Relaxed structures from a DFT study of Zn on Be's site in BeO (P63mc)

They can include metastable forms and reference structures, such as a clean host or a free molecule. Learned potentials proposed many of the starting structures, and made any amorphous part.

A periodic cell (Be111O112Zn, charge -2), relaxed in r2SCAN:
224
Lattice="-1.3454 11.6517 -4.3705 -9.4179 6.991 4.3705 9.4179 -2.3303 8.741" pbc="T T T"
O -1.344 8.546 -2.718
O 0.024 10.833 -2.724
O -2.699 10.877 -2.7
O -4.046 13.201 -2.71
Be -1.328 10.124 -2.18
Be -2.737 12.413 -2.059
O -0.025 3.347 -0.662
O -1.368 5.487 -0.532
O -2.691 7.778 -0.534
O 0.003 7.778 -0.527
O -4.056 10.068 -0.527
O -1.35 10.099 -0.519
O 1.361 10.084 -0.519
O -5.41 12.425 -0.526
O -6.711 14.735 -0.53
O -2.828 12.342 -0.403
Zn 0.132 1.486 0.044
Be -1.346 3.92 -0.008
Be -2.698 6.233 0.004
Be 0.004 6.223 0.001
Be -4.04 8.537 0.004
Be -1.342 8.557 0.005
Be 1.353 8.55 0.007
Be -5.378 10.875 0
Be 0.012 10.892 0.025
Be -6.732 13.198 0.007
Be -8.055 15.512 0.011
Be -2.711 10.844 0.052
Be -4.065 13.194 0.054
O -6.669 8.586 1.55
O -8.052 10.888 1.613
O -4.031 3.884 1.658
O -1.345 3.902 1.661
O 1.34 3.897 1.674
O -5.38 6.215 1.65
O -2.694 6.222 1.656
O 0.004 6.219 1.659
O 2.7 6.222 1.661
O -4.022 8.543 1.651
O -1.339 8.536 1.66
O 1.354 8.539 1.663
O 4.041 8.551 1.658
O -2.688 10.849 1.695
O 0 10.845 1.697
O -5.367 10.887 1.65
O 2.685 10.877 1.659
O -9.419 13.203 1.655
O -6.729 13.206 1.659
O -4.058 13.219 1.693
O -1.36 13.212 1.69
O -8.065 15.516 1.665
O -5.386 15.54 1.655
Be 1.205 0.861 1.798
Be -0.019 12.441 2.145
Be -2.674 3.1 2.195
Be 2.678 3.083 2.192
Be -4.037 5.438 2.191
Be -1.348 5.447 2.194
Be 1.355 5.44 2.194
Be 4.038 5.432 2.188
Be -5.379 7.773 2.197
Be -2.688 7.772 2.193
Be 0.006 7.769 2.19
Be 2.7 7.772 2.192
Be -6.718 10.098 2.162
Be -4.034 10.094 2.202
Be -1.34 10.091 2.205
Be 1.341 10.099 2.198
Be 4.031 10.108 2.189
Be -8.068 12.427 2.195
Be -5.384 12.43 2.204
Be -2.674 12.439 2.172
Be -9.416 14.764 2.19
Be -6.725 14.758 2.196
Be -4.046 14.765 2.204
Be -8.075 17.098 2.196
Be -0.009 3.159 2.31
O -0.084 1.604 2.427
O -7.646 7.522 3.501
O 4.062 0.773 3.848
O 5.384 3.11 3.838
O -6.673 5.349 3.837
O -4.015 5.429 3.839
O 4.038 5.433 3.839
O -1.351 5.47 3.846
O 1.365 5.475 3.847
O 5.371 7.739 3.838
O -5.278 7.767 3.838
O -2.663 7.777 3.844
O 0.01 7.778 3.843
O 2.696 7.774 3.842
O -6.724 10.1 3.81
O -4.034 10.101 3.85
O 3.991 10.102 3.838
O -2.698 12.425 3.85
O 0.004 12.428 3.841
O -8.055 12.461 3.844
O -6.717 14.762 3.849
O -4.043 14.758 3.848
O -2.679 3.102 3.854
O 2.691 3.113 3.852
O -1.345 10.097 3.857
O 1.34 10.098 3.851
O -5.385 12.426 3.852
O 1.419 0.736 4.014
O 0.008 3.274 3.968
Be 0.024 1.54 4.086
Be -8.04 6.229 4.336
Be -6.728 8.512 4.34
Be 4.034 -0.773 4.374
Be 2.686 1.535 4.392
Be 5.382 1.554 4.371
Be -4.027 3.878 4.372
Be -1.35 3.919 4.422
Be 1.365 3.92 4.417
Be 4.032 3.877 4.37
Be -5.372 6.21 4.363
Be -2.688 6.227 4.375
Be 0.006 6.222 4.374
Be 2.702 6.225 4.372
Be 5.384 6.211 4.369
Be -4.01 8.547 4.385
Be -1.334 8.549 4.378
Be 4.045 8.549 4.366
Be 1.352 8.55 4.374
Be 6.734 8.564 4.369
Be -8.087 10.868 4.373
Be -5.393 10.863 4.375
Be -2.695 10.88 4.374
Be -0.003 10.885 4.368
Be 2.679 10.878 4.376
Be 5.357 10.866 4.363
Be -6.723 13.211 4.38
Be -4.036 13.2 4.375
Be -1.345 13.202 4.354
Be 1.346 13.202 4.367
Be -5.377 15.541 4.378
O 6.705 -0.759 5.986
O 5.384 1.561 6.024
O 4.048 3.889 6.02
O 6.726 3.891 6.018
O -5.374 6.211 6.024
O -2.689 6.223 6.028
O 0.003 6.217 6.024
O 2.701 6.223 6.021
O 5.387 6.212 6.018
O -6.678 8.549 6.021
O -4.016 8.549 6.035
O -1.334 8.545 6.027
O 1.348 8.546 6.022
O 4.042 8.548 6.018
O -5.385 10.877 6.028
O -2.692 10.873 6.028
O 0.001 10.87 6.024
O 2.686 10.872 6.026
O -4.037 13.203 6.027
O -1.346 13.19 6.017
O 1.352 13.189 6.019
O -2.691 15.517 5.986
O 2.717 1.569 6.061
O -1.37 3.905 6.058
O 1.37 3.901 6.056
Be 6.728 0.782 6.549
Be -0.004 3.086 6.53
Be 4.048 5.436 6.547
Be 2.701 7.777 6.545
Be -1.339 14.756 6.528
Be 4.036 0.782 6.565
Be 2.705 3.106 6.563
Be 5.385 3.11 6.557
Be 8.068 3.113 6.559
Be -4.041 5.442 6.555
Be -1.347 5.445 6.569
Be 1.353 5.442 6.561
Be 6.734 5.446 6.556
Be -5.39 7.768 6.565
Be -2.688 7.774 6.558
Be 0.006 7.766 6.557
Be 5.389 7.764 6.562
Be -4.042 10.096 6.557
Be -1.346 10.101 6.553
Be 1.345 10.102 6.557
Be 4.034 10.101 6.563
Be -2.688 12.427 6.554
Be 0.003 12.427 6.555
Be 2.695 12.425 6.561
Be -4.028 14.759 6.561
O 7.86 -1.644 8.082
O 4.042 0.776 8.217
O 6.725 0.784 8.203
O -0.009 3.103 8.188
O 2.709 3.102 8.2
O 5.383 3.11 8.21
O -4.032 5.436 8.205
O -1.343 5.446 8.211
O 1.351 5.444 8.198
O 4.047 5.424 8.185
O -2.686 7.775 8.198
O 0.003 7.771 8.201
O 2.693 7.782 8.178
O -1.348 10.104 8.2
O 1.336 10.103 8.203
O -2.688 12.428 8.206
O 0.001 12.417 8.21
O -1.34 14.753 8.178
Be 5.387 1.553 8.746
Be -1.341 3.877 8.725
Be 1.344 3.857 8.693
Be 4.036 3.881 8.744
Be -2.697 6.224 8.729
Be 0.005 6.216 8.743
Be 2.716 6.229 8.695
Be -1.35 8.552 8.727
Be 1.353 8.551 8.726
Be -2.692 10.88 8.739
Be -0.005 10.874 8.744
Be -1.338 13.218 8.738
O 1.343 3.819 10.293
O 0.011 6.213 10.385
O -1.366 8.561 10.353
Be 1.436 5.387 10.786
Be 2.69 3.102 10.934
Be -1.375 5.424 10.887
Be 0 7.806 10.886

A periodic cell (Be111O112Zn, charge -1, atomic moments summing to 0.6 μB), relaxed in r2SCAN:
224
Lattice="-1.3454 11.6517 -4.3705 -9.4179 6.991 4.3705 9.4179 -2.3303 8.741" pbc="T T T"
O -1.345 8.547 -2.719
O -2.7 10.873 -2.707
O 0.011 10.867 -2.712
O -4.047 13.202 -2.709
Be -1.343 10.111 -2.186
Be -2.722 12.416 -2.096
O -0.026 3.409 -0.671
O -1.379 5.502 -0.533
O -2.698 7.787 -0.533
O 0.002 7.783 -0.533
O -4.045 10.091 -0.53
O -1.346 10.104 -0.524
O 1.354 10.091 -0.528
O -5.393 12.426 -0.529
O -6.714 14.741 -0.532
O -2.751 12.393 -0.444
Be -1.357 3.94 -0.011
Be -2.703 6.24 0.004
Be 0.001 6.227 -0.004
Be -4.041 8.549 0.002
Be 1.352 8.546 0.002
Be -1.345 8.553 0
Be -5.381 10.876 0.001
Be -2.702 10.86 0.03
Be 0.01 10.867 0.021
Be -6.727 13.198 0.003
Be -4.054 13.203 0.031
Be -8.057 15.509 0.005
Be -9.374 17.834 -0.015
Zn 0.065 1.562 0.051
O -6.693 8.562 1.601
O -8.048 10.893 1.611
O -4.035 3.884 1.654
O -1.347 3.898 1.659
O 1.343 3.899 1.669
O -5.381 6.213 1.652
O -2.695 6.225 1.657
O 0 6.222 1.653
O 2.697 6.222 1.659
O -4.029 8.547 1.651
O -1.342 8.545 1.654
O 1.349 8.546 1.655
O 4.04 8.549 1.656
O -5.372 10.882 1.65
O -2.69 10.862 1.675
O 0 10.866 1.669
O 2.685 10.878 1.652
O -9.419 13.207 1.652
O -6.724 13.209 1.653
O -4.047 13.213 1.674
O -1.347 13.203 1.651
O -8.067 15.527 1.658
O -5.383 15.537 1.653
O -0.037 1.555 2.096
Be 1.346 0.777 2.239
Be -2.681 3.104 2.187
Be 2.679 3.099 2.184
Be -4.034 5.438 2.188
Be -1.347 5.443 2.187
Be 1.348 5.442 2.19
Be 4.034 5.433 2.186
Be -5.375 7.771 2.193
Be -2.689 7.773 2.19
Be 0.003 7.77 2.185
Be 2.695 7.771 2.19
Be -6.724 10.1 2.172
Be -4.037 10.097 2.195
Be -1.344 10.095 2.197
Be 1.345 10.099 2.191
Be 4.033 10.105 2.189
Be -8.068 12.433 2.193
Be -5.384 12.429 2.196
Be -2.689 12.43 2.182
Be -0.003 12.432 2.18
Be -9.417 14.763 2.187
Be -6.725 14.758 2.191
Be -4.041 14.763 2.196
Be -8.07 17.087 2.187
Be -0.004 3.126 2.26
O -7.776 7.576 3.662
O 6.519 9.987 3.738
O 4.05 0.775 3.844
O -2.686 3.104 3.847
O 2.688 3.103 3.846
O 5.382 3.107 3.837
O -6.686 5.367 3.838
O -4.023 5.431 3.837
O 4.031 5.426 3.838
O -1.348 5.451 3.841
O 1.351 5.451 3.845
O 5.36 7.726 3.838
O -5.316 7.768 3.841
O -2.673 7.774 3.84
O 0.004 7.772 3.837
O 2.688 7.77 3.839
O -6.717 10.105 3.82
O -4.031 10.103 3.843
O -1.346 10.099 3.845
O 1.334 10.1 3.841
O 3.985 10.102 3.838
O -5.378 12.432 3.844
O -2.69 12.43 3.839
O 0 12.429 3.837
O -8.045 12.478 3.842
O -6.715 14.77 3.841
O -4.04 14.76 3.839
O 1.392 0.749 3.907
O 0 3.169 3.918
Be -0.004 1.552 4.329
Be 4.038 -0.776 4.372
Be 2.703 1.548 4.391
Be 5.385 1.554 4.371
Be -4.03 3.88 4.371
Be -1.35 3.901 4.395
Be 1.351 3.899 4.394
Be 4.031 3.878 4.368
Be -5.371 6.209 4.364
Be -2.688 6.22 4.37
Be 0.001 6.218 4.371
Be 2.693 6.217 4.37
Be 5.376 6.201 4.37
Be -6.71 8.526 4.361
Be -4.018 8.547 4.374
Be -1.337 8.546 4.373
Be 1.346 8.547 4.37
Be 4.036 8.545 4.366
Be 6.707 8.532 4.365
Be -8.08 10.895 4.365
Be -5.387 10.873 4.369
Be -2.692 10.879 4.372
Be -0.004 10.878 4.37
Be 2.675 10.877 4.375
Be 5.35 10.863 4.364
Be -6.718 13.22 4.377
Be -4.035 13.205 4.373
Be -1.345 13.206 4.366
Be -5.376 15.543 4.376
O 6.708 -0.763 5.992
O 2.7 1.557 6.038
O 5.378 1.561 6.023
O -1.356 3.893 6.04
O 1.357 3.892 6.04
O 4.039 3.884 6.019
O 6.722 3.894 6.018
O -5.377 6.211 6.022
O -2.69 6.219 6.022
O 0.002 6.217 6.023
O 2.694 6.216 6.021
O 5.38 6.211 6.021
O -6.711 8.536 6.038
O -4.028 8.548 6.025
O -1.341 8.547 6.022
O 1.346 8.547 6.019
O 4.037 8.546 6.019
O -5.384 10.873 6.023
O -2.693 10.876 6.022
O -0.002 10.876 6.02
O 2.684 10.874 6.025
O -4.037 13.199 6.022
O -1.345 13.194 6.018
O 1.351 13.194 6.018
O -2.69 15.514 5.993
Be 6.728 0.782 6.547
Be 0 3.102 6.543
Be 2.695 7.772 6.547
Be -1.342 14.755 6.543
Be 4.039 0.779 6.563
Be 2.698 3.107 6.56
Be 5.382 3.112 6.557
Be 8.066 3.116 6.557
Be -4.036 5.439 6.553
Be -1.345 5.442 6.562
Be 1.348 5.442 6.561
Be 4.04 5.435 6.552
Be 6.727 5.445 6.556
Be -5.377 7.767 6.559
Be -2.69 7.772 6.552
Be 0.002 7.769 6.556
Be 5.382 7.766 6.557
Be -4.039 10.097 6.556
Be -1.347 10.103 6.553
Be 1.342 10.101 6.554
Be 4.032 10.1 6.558
Be -2.69 12.428 6.557
Be 0.002 12.428 6.556
Be 2.695 12.425 6.559
Be -4.034 14.753 6.559
O 4.035 0.779 8.212
O 6.72 0.785 8.201
O -0.003 3.101 8.189
O 2.698 3.105 8.202
O 5.378 3.114 8.21
O -4.035 5.439 8.201
O -1.344 5.442 8.207
O 1.347 5.441 8.205
O 4.04 5.434 8.197
O -2.692 7.772 8.192
O 0.002 7.771 8.202
O 2.696 7.774 8.186
O -1.346 10.104 8.198
O 1.342 10.102 8.199
O -2.69 12.423 8.207
O 0.002 12.419 8.208
O -1.342 14.749 8.196
Be 2.691 1.554 8.741
Be 5.384 1.557 8.742
Be -1.342 3.878 8.731
Be 1.344 3.871 8.719
Be 4.034 3.885 8.743
Be -2.695 6.222 8.732
Be 2.702 6.223 8.722
Be 1.355 8.55 8.725
Be -1.353 8.551 8.725
Be -2.692 10.876 8.74
Be -0.002 10.873 8.742
Be -1.343 13.208 8.738
Be 0.002 6.217 8.752
O 1.347 3.843 10.339
O 0.006 6.217 10.403
O -1.372 8.565 10.35
Be 2.693 3.097 10.929
Be -1.377 5.42 10.9
Be 1.404 5.401 10.866
Be -0.002 7.824 10.883

A periodic cell (Be111O112Zn, charge +1, atomic moments summing to 0.9 μB), relaxed in r2SCAN:
224
Lattice="-1.3454 11.6517 -4.3705 -9.4179 6.991 4.3705 9.4179 -2.3303 8.741" pbc="T T T"
O -1.345 8.55 -2.724
O -2.692 10.879 -2.722
O 0.005 10.879 -2.721
O -4.035 13.203 -2.721
Be -1.344 10.101 -2.183
Be -2.715 12.416 -2.126
O -0.001 3.328 -0.608
O -1.362 5.48 -0.539
O -2.693 7.781 -0.537
O 0.001 7.78 -0.537
O -4.036 10.1 -0.536
O -1.345 10.105 -0.533
O 1.347 10.1 -0.535
O -5.38 12.427 -0.534
O -2.705 12.42 -0.497
O -6.716 14.75 -0.536
Zn 0.002 1.551 -0.011
Be -1.374 3.945 0.004
Be -2.704 6.235 0.003
Be 0.001 6.234 0
Be -4.037 8.549 -0.001
Be 1.349 8.55 0.001
Be -1.345 8.551 0.001
Be -5.38 10.875 0
Be -2.692 10.868 0.018
Be 0.004 10.868 0.018
Be -6.723 13.201 -0.002
Be -4.042 13.206 0.018
Be -1.344 13.206 0.016
Be -8.06 15.513 0.001
Be -9.375 17.812 0
O -4.031 3.882 1.649
O 0.001 6.217 1.65
O -4.028 8.547 1.648
O -6.706 8.551 1.63
O -8.058 10.889 1.631
O 2.683 10.877 1.648
O -9.418 13.209 1.649
O -6.722 13.21 1.648
O -5.38 15.536 1.649
O -1.34 3.887 1.652
O 1.343 3.885 1.652
O -5.377 6.213 1.65
O -2.69 6.218 1.651
O 2.693 6.216 1.652
O -1.342 8.545 1.65
O 1.346 8.545 1.651
O 4.035 8.545 1.65
O -5.378 10.877 1.651
O -2.689 10.872 1.661
O -0.002 10.872 1.661
O -4.038 13.208 1.661
O -1.345 13.205 1.66
O -8.07 15.534 1.65
O 0.003 1.558 1.861
Be 1.372 0.764 2.247
Be -2.689 3.107 2.19
Be 2.691 3.106 2.191
Be -4.03 5.436 2.186
Be -1.345 5.446 2.191
Be 1.347 5.445 2.191
Be 4.034 5.433 2.187
Be -5.363 7.767 2.179
Be -2.684 7.771 2.187
Be 0.001 7.771 2.187
Be 2.688 7.769 2.187
Be -6.721 10.101 2.176
Be -4.033 10.099 2.189
Be -1.345 10.096 2.194
Be 1.341 10.097 2.189
Be 4.019 10.099 2.179
Be -8.066 12.445 2.178
Be -5.38 12.43 2.189
Be -2.69 12.429 2.191
Be 0.001 12.428 2.191
Be -9.417 14.765 2.184
Be -6.723 14.763 2.185
Be -4.038 14.761 2.191
Be -8.065 17.087 2.188
Be 0.001 3.138 2.252
O 4.04 0.778 3.836
O -2.683 3.105 3.839
O 2.687 3.104 3.84
O 5.38 3.108 3.836
O -6.698 5.401 3.832
O -4.024 5.432 3.835
O -1.342 5.439 3.838
O 1.346 5.439 3.839
O 4.029 5.428 3.836
O -7.88 7.659 3.759
O 5.357 7.733 3.831
O -5.335 7.763 3.832
O -2.677 7.767 3.836
O 0.002 7.766 3.837
O 2.683 7.763 3.836
O -6.731 10.096 3.834
O -4.034 10.098 3.838
O -1.347 10.097 3.841
O 1.335 10.096 3.838
O 3.992 10.095 3.832
O -5.381 12.429 3.839
O -2.69 12.428 3.839
O 0.001 12.428 3.839
O -8.055 12.468 3.832
O -6.723 14.769 3.835
O -4.039 14.758 3.837
O 1.363 0.768 3.875
O 0.002 3.128 3.879
Be 4.036 -0.775 4.37
Be 2.7 1.553 4.389
Be 5.383 1.555 4.369
Be -4.029 3.88 4.371
Be -1.348 3.893 4.391
Be 1.352 3.891 4.391
Be 4.034 3.878 4.372
Be -5.362 6.205 4.369
Be -2.683 6.215 4.372
Be 0.002 6.215 4.375
Be 2.689 6.212 4.373
Be 5.372 6.193 4.372
Be -6.659 8.533 4.371
Be -4.011 8.547 4.373
Be -1.337 8.545 4.374
Be 1.342 8.544 4.372
Be 4.021 8.536 4.368
Be 6.69 8.492 4.37
Be -8.042 10.933 4.376
Be -5.375 10.876 4.371
Be -2.689 10.877 4.372
Be -0.005 10.876 4.372
Be 2.668 10.877 4.373
Be 5.317 10.865 4.369
Be -6.711 13.224 4.375
Be -4.033 13.204 4.37
Be -1.344 13.204 4.369
Be -5.378 15.541 4.37
Be -2.69 15.528 4.358
O 6.708 -0.769 6
O 2.694 1.556 6.031
O 5.38 1.557 6.021
O -1.348 3.889 6.034
O 1.351 3.888 6.034
O 4.037 3.884 6.021
O 6.724 3.892 6.016
O -5.379 6.214 6.018
O -2.688 6.216 6.022
O 0.002 6.215 6.026
O 2.691 6.214 6.023
O 5.381 6.214 6.02
O -6.726 8.541 6.021
O -4.032 8.546 6.021
O -1.342 8.545 6.024
O 1.345 8.544 6.023
O 4.037 8.545 6.017
O -5.385 10.871 6.02
O -2.692 10.874 6.021
O -0.001 10.875 6.021
O 2.69 10.874 6.021
O -4.039 13.197 6.019
O -1.345 13.201 6.021
O 1.351 13.198 6.018
O -2.695 15.517 6.001
Be 6.722 0.782 6.545
Be 8.066 3.124 6.547
Be -4.045 14.746 6.549
Be -1.345 14.753 6.545
Be 4.035 0.778 6.558
Be 0.001 3.107 6.558
Be 2.695 3.108 6.561
Be 5.381 3.111 6.554
Be -4.034 5.437 6.553
Be -1.344 5.441 6.56
Be 1.346 5.44 6.561
Be 4.036 5.436 6.554
Be 6.726 5.444 6.554
Be -5.373 7.766 6.559
Be -2.689 7.769 6.553
Be 0.001 7.768 6.557
Be 2.691 7.768 6.551
Be 5.377 7.766 6.557
Be -4.036 10.098 6.557
Be -1.346 10.1 6.553
Be 1.343 10.099 6.554
Be 4.031 10.096 6.559
Be -2.691 12.426 6.554
Be 0.002 12.426 6.554
Be 2.695 12.425 6.556
O 7.883 -1.66 8.127
O 4.037 0.777 8.208
O 6.733 0.776 8.203
O 0.001 3.105 8.203
O 2.696 3.107 8.207
O 5.382 3.11 8.206
O -4.038 5.439 8.201
O -1.343 5.441 8.214
O 1.346 5.44 8.215
O 4.04 5.437 8.202
O -2.692 7.771 8.199
O 0.001 7.767 8.212
O 2.695 7.77 8.198
O -1.345 10.102 8.202
O 1.346 10.101 8.203
O -2.691 12.428 8.205
O 0.002 12.427 8.206
O -1.344 14.765 8.203
Be 2.691 1.553 8.74
Be 5.378 1.557 8.74
Be 1.347 3.876 8.729
Be 4.037 3.884 8.74
Be -2.698 6.22 8.728
Be 0.001 6.215 8.745
Be 2.7 6.218 8.728
Be 1.354 8.549 8.726
Be -1.352 8.55 8.726
Be -2.692 10.874 8.737
Be 0 10.874 8.737
Be -1.344 13.2 8.738
O 1.351 3.865 10.372
O 0.001 6.215 10.428
O -1.359 8.559 10.371
Be 2.702 3.094 10.92
Be -1.394 5.412 10.878
Be 1.395 5.41 10.88
Be -0.001 7.822 10.876

A periodic cell (Be51O52Zn, charge -2), relaxed in r2SCAN:
104
Lattice="6.7271 6.991 0 -2.6908 9.3213 0 4.0363 2.3303 8.741" pbc="T T T"
Zn 0.194 1.662 0.049
Be 1.292 3.614 0.02
Be -0.347 10.974 0.047
O 4.038 3.882 1.633
O 0.002 6.204 1.636
O 2.699 6.219 1.642
O 5.369 6.215 1.643
O -1.34 8.549 1.615
O 1.345 8.539 1.628
O 4.024 8.544 1.636
O 2.712 10.879 1.641
O 5.388 10.884 1.624
O 4.03 13.22 1.636
O 1.352 3.905 1.704
O 0.036 10.873 1.702
Be -0.001 7.767 2.146
O 6.631 8.521 2.103
Be 1.353 10.096 2.146
Be 2.686 3.101 2.185
Be 1.348 5.437 2.163
Be 4.032 5.426 2.163
Be 2.681 7.774 2.153
Be -1.36 10.126 2.187
Be 4.057 10.095 2.156
Be 6.732 10.099 2.231
Be 2.69 12.429 2.16
Be 5.387 12.428 2.155
Be 4.041 14.781 2.153
Be 5.321 7.746 2.268
O 2.698 3.108 3.845
O 1.339 5.449 3.815
O 4.028 5.421 3.816
O -0.002 7.761 3.805
O 2.674 7.777 3.804
O 1.355 10.085 3.804
O 4.054 10.085 3.806
O 2.693 12.424 3.808
O 5.381 12.43 3.802
O 4.042 14.77 3.794
O 5.301 7.723 3.909
O 8.113 7.746 3.876
O 6.727 10.154 3.899
Be 2.671 6.225 4.324
Be 1.336 8.544 4.344
Be 6.714 8.539 4.302
Be 2.698 10.845 4.316
Be 4.051 13.216 4.325
Be 1.349 3.9 4.373
Be 4.038 3.878 4.368
Be 5.378 6.198 4.368
Be 4.015 8.534 4.39
Be 0.012 10.867 4.36
Be 5.378 10.885 4.38
Be 6.723 13.206 4.351
Be 5.392 15.537 4.358
O 2.645 6.241 5.926
O 2.689 10.806 5.915
O 4.073 13.223 5.931
O 4.055 3.886 6.013
O 5.414 6.201 5.97
O 1.331 8.543 5.989
O 4.027 8.524 6.02
O 6.734 8.543 6.002
O 9.431 8.548 6.003
O 5.371 10.874 6.016
O 8.078 10.89 6.01
O 6.727 13.21 5.992
O 5.4 15.537 5.992
Be 2.697 3.112 6.549
Be 4.02 5.508 6.48
Be 2.679 7.771 6.55
Be 8.075 7.77 6.535
Be 1.351 10.098 6.523
Be 6.728 10.091 6.542
Be 2.768 12.367 6.452
Be 8.071 12.44 6.534
Be 4.053 14.751 6.526
Be 6.725 14.756 6.541
Be 5.397 7.743 6.576
Be 4.039 10.081 6.556
Be 5.374 12.432 6.589
O 3.06 12.094 7.916
O 3.914 5.849 7.968
O 6.805 5.458 8.131
O 5.431 7.776 8.197
O 8.089 7.759 8.189
O 2.629 7.856 8.194
O 4.102 9.991 8.194
O 6.739 10.089 8.188
O 9.333 10.054 8.159
O 5.488 12.399 8.182
O 8.08 12.443 8.183
O 6.739 14.767 8.19
O 8.069 17.104 8.179
Be 4.081 8.488 8.709
Be 6.726 8.529 8.712
Be 9.413 8.559 8.717
Be 2.77 10.801 8.678
Be 5.391 10.887 8.698
Be 8.068 10.876 8.712
Be 6.719 13.197 8.715
Be 9.375 13.294 8.691
Be 5.383 15.527 8.706
Be 8.051 15.574 8.721

A periodic cell (Be51O52Zn, charge +1, net moment 1 μB), relaxed in HSE06:
104
Lattice="6.7271 6.991 0 -2.6908 9.3213 0 4.0363 2.3303 8.741" pbc="T T T"
Be 1.403 3.911 0.024
Be -0.004 6.212 0.005
Be 2.694 6.214 0.011
Be 5.359 6.159 0.018
Be -1.303 8.494 0.004
Be 1.338 8.543 0.002
Be 3.959 8.55 0.012
Be 0.082 10.852 0.006
Be 2.704 10.882 0.004
Be 5.335 10.939 0.013
Be 1.353 13.184 0.008
Be 4.022 13.221 0.004
O 4.035 3.88 1.65
O 0 6.213 1.643
O 2.689 6.21 1.647
O -1.342 8.549 1.646
O 1.345 8.544 1.645
O 4.034 8.543 1.647
O 2.698 10.878 1.649
O 5.386 10.875 1.645
O 4.035 13.211 1.648
O 1.343 3.874 1.651
O 5.378 6.218 1.651
O 0.002 10.869 1.651
O 6.727 8.54 1.86
Be 2.696 3.1 2.194
Be 1.34 5.441 2.188
Be 4.03 5.431 2.192
Be 0.004 7.766 2.189
Be 2.681 7.767 2.189
Be -1.319 10.082 2.25
Be 1.355 10.094 2.187
Be 4.034 10.1 2.191
Be 2.693 12.43 2.189
Be 5.381 12.437 2.189
Be 4.04 14.761 2.188
Be 5.351 7.757 2.25
Be 6.72 10.128 2.252
O 2.688 3.107 3.843
O 1.341 5.441 3.823
O 4.032 5.434 3.84
O 0 7.767 3.832
O 2.686 7.771 3.828
O 1.348 10.097 3.828
O 4.04 10.097 3.831
O 2.69 12.43 3.838
O 5.382 12.431 3.828
O 4.039 14.764 3.828
O 5.363 7.761 3.867
O 8.086 7.758 3.87
O 6.721 10.115 3.866
Be 1.339 3.897 4.365
Be 4.037 3.881 4.362
Be 2.679 6.222 4.35
Be 5.386 6.21 4.363
Be 1.341 8.546 4.365
Be 4.024 8.547 4.376
Be 6.726 8.545 4.375
Be 0.008 10.867 4.367
Be 2.692 10.868 4.355
Be 5.372 10.885 4.379
Be 4.044 13.211 4.354
Be 6.725 13.209 4.365
Be 5.387 15.528 4.379
O 2.677 6.231 5.995
O 5.392 6.217 6.006
O 4.032 8.542 6.021
O 6.724 8.546 6.024
O 9.414 8.538 6.011
O 1.34 8.553 6.018
O 2.693 10.861 6
O 5.373 10.878 6.023
O 8.055 10.888 6.003
O 4.055 13.211 5.997
O 6.732 13.211 6.016
O 5.379 15.531 6.027
O 4.034 3.885 6.056
Be 2.638 3.094 6.486
Be 4.027 5.491 6.473
Be 2.679 7.785 6.54
Be 5.38 7.774 6.533
Be 8.064 7.76 6.539
Be 1.345 10.102 6.542
Be 4.037 10.091 6.547
Be 6.711 10.1 6.54
Be 2.744 12.404 6.501
Be 5.396 12.431 6.545
Be 8.067 12.438 6.536
Be 4.041 14.753 6.54
Be 6.727 14.761 6.549
O 4.024 5.649 8.121
O 9.222 10.017 8.129
O 2.886 12.333 8.125
O 6.726 5.425 8.204
O 2.672 7.799 8.201
O 5.378 7.766 8.198
O 8.053 7.751 8.202
O 4.049 10.069 8.202
O 6.69 10.084 8.2
O 5.431 12.425 8.203
O 8.084 12.428 8.2
O 6.73 14.763 8.206
O 8.069 17.112 8.205
Zn 4.049 3.863 8.734
